RbICl2 (R-3m)

RbICl2 was derived from CsICl2 (R-3m) by replacing Cs by Rb.

r2SCAN: meta-GGA DFT (VASP), gave the structure
G0W0@PBE: many-body GW (ABINIT), at the r2SCAN geometry
PBEsol: plane-wave DFT (VASP), relaxed for itself
PET-OMat-S: machine-learned potential, relaxed for itself

Computing times, on virtual CPUs of a shared Intel Xeon server
Method | k-points | One run
r2SCAN (VASP) | 6×6×6 | not given
r2SCAN (GPAW) | 6×6×6 | 2.4 min on 2 CPUs
PBEsol (VASP) | 6×6×6 | not given
TPSS (Quantum ESPRESSO) | 6×6×6 | not given
PBEsol0 (PySCF) | 3×3×3 | not given
G0W0@PBE (ABINIT) | 3×3×3 | not given
PET-OMat-S | n/a | under 1 s on 1 CPU
One run is the wall time to compute the 4-atom cell from scratch, at fixed geometry with those k-points, plus any analysis of its bands, orbitals and charges, which differs between methods.

The G0W0@PBE k-mesh misses a band edge, which was reached by a step of 0.38 eV along the r2SCAN bands. Spin-orbit coupling is left out of the properties listed below, though the crystal holds I. The formation energy's elemental references include the I2 molecule.

The crystal is trigonal (R-3m). Its primitive cell in POSCAR format:
RbICl2
1.0
3.068 1.7713 4.1249
-3.068 1.7713 4.1249
0 -3.5426 4.1249
Cl I Rb
2 1 1
Direct
0.7065 0.7065 0.7065
0.2935 0.2935 0.2935
0.5 0.5 0.5
0 0 0

Property | Method and value
Band gap (eV) | r2SCAN gives 2.42, G0W0@PBE gives 4.34, PBEsol gives 2.08
Formation energy (eV/atom) | r2SCAN gives −1.304, PBEsol gives −1.195, PET-OMat-S gives −1.260
Volume per atom (Å³) | r2SCAN gives 33.62, PBEsol gives 32.42, PET-OMat-S gives 36.41
Bulk modulus (GPa) | PBEsol gives 12, PET-OMat-S gives 9
Harmonic-mean electron mass (m_e) | r2SCAN gives 1.055, PBEsol gives 0.874
Harmonic-mean hole mass (m_e) | r2SCAN gives 1.35, PBEsol gives 1.25

In r2SCAN the gap is indirect; the valence edge is mainly I p and Cl p; the conduction edge is mainly I p and Cl p.

At 0 K, PBEsol finds no imaginary vibration at the zone centre, though PET-OMat-S finds a vibration that is very soft or unstable.